Relaxed structures: ScB2

Shear strain was applied to ScB2 between [11-20] and [0001]. The strain is the decrease of the right angle between them, in hundredths of a radian. Only the atoms relaxed in the strained cells.

ScB2 (P6/mmm), +1.5% shear strain between [11-20] and [0001], relaxed in PBEsol (our DFT code):
{"group": "C2/m", "cell": {"a": 3.127, "b": 5.415, "c": 3.483, "beta": 90.86}, "sites": [["B", "4h", 0, 0.3333, 0.5], ["Sc", "2a", 0, 0, 0]]}

ScB2 (P6/mmm), +1.5% shear strain between [11-20] and [0001], relaxed in PW91 (VASP):
{"group": "C2/m", "cell": {"a": 3.144, "b": 5.445, "c": 3.529, "beta": 90.86}, "sites": [["B", "4h", 0, 0.3333, 0.5], ["Sc", "2a", 0, 0, 0]]}

ScB2 (P6/mmm), +1.5% shear strain between [11-20] and [0001], relaxed in r2SCAN (our DFT code):
{"group": "C2/m", "cell": {"a": 3.143, "b": 5.444, "c": 3.525, "beta": 90.86}, "sites": [["B", "4h", 0, 0.3333, 0.5], ["Sc", "2a", 0, 0, 0]]}

ScB2 (P6/mmm), +1.5% shear strain between [11-20] and [0001], relaxed in WC (SIESTA):
{"group": "C2/m", "cell": {"a": 3.14, "b": 5.438, "c": 3.47, "beta": 90.86}, "sites": [["B", "4h", 0, 0.3333, 0.5], ["Sc", "2a", 0, 0, 0]]}

ScB2 (P6/mmm), +3% shear strain between [11-20] and [0001], relaxed in PBEsol (our DFT code):
{"group": "C2/m", "cell": {"a": 3.127, "b": 5.415, "c": 3.483, "beta": 91.72}, "sites": [["B", "4h", 0, 0.3333, 0.5], ["Sc", "2a", 0, 0, 0]]}

ScB2 (P6/mmm), +3% shear strain between [11-20] and [0001], relaxed in PW91 (VASP):
{"group": "C2/m", "cell": {"a": 3.144, "b": 5.445, "c": 3.529, "beta": 91.72}, "sites": [["B", "4h", 0, 0.3333, 0.5], ["Sc", "2a", 0, 0, 0]]}

ScB2 (P6/mmm), +3% shear strain between [11-20] and [0001], relaxed in r2SCAN (our DFT code):
{"group": "C2/m", "cell": {"a": 3.143, "b": 5.444, "c": 3.525, "beta": 91.72}, "sites": [["B", "4h", 0, 0.3333, 0.5], ["Sc", "2a", 0, 0, 0]]}

ScB2 (P6/mmm), +3% shear strain between [11-20] and [0001], relaxed in WC (SIESTA):
{"group": "C2/m", "cell": {"a": 3.14, "b": 5.438, "c": 3.47, "beta": 91.72}, "sites": [["B", "4h", 0, 0.3333, 0.5], ["Sc", "2a", 0, 0, 0]]}

ScB2 (P6/mmm), +4.5% shear strain between [11-20] and [0001], relaxed in PBEsol (our DFT code):
{"group": "C2/m", "cell": {"a": 3.127, "b": 5.415, "c": 3.484, "beta": 92.58}, "sites": [["B", "4h", 0, 0.3332, 0.5], ["Sc", "2a", 0, 0, 0]]}

ScB2 (P6/mmm), +4.5% shear strain between [11-20] and [0001], relaxed in PW91 (VASP):
{"group": "C2/m", "cell": {"a": 3.145, "b": 5.445, "c": 3.53, "beta": 92.58}, "sites": [["B", "4h", 0, 0.3332, 0.5], ["Sc", "2a", 0, 0, 0]]}

ScB2 (P6/mmm), +4.5% shear strain between [11-20] and [0001], relaxed in r2SCAN (our DFT code):
{"group": "C2/m", "cell": {"a": 3.144, "b": 5.444, "c": 3.526, "beta": 92.58}, "sites": [["B", "4h", 0, 0.3332, 0.5], ["Sc", "2a", 0, 0, 0]]}

ScB2 (P6/mmm), +4.5% shear strain between [11-20] and [0001], relaxed in WC (SIESTA):
{"group": "C2/m", "cell": {"a": 3.14, "b": 5.438, "c": 3.471, "beta": 92.58}, "sites": [["B", "4h", 0, 0.3332, 0.5], ["Sc", "2a", 0, 0, 0]]}
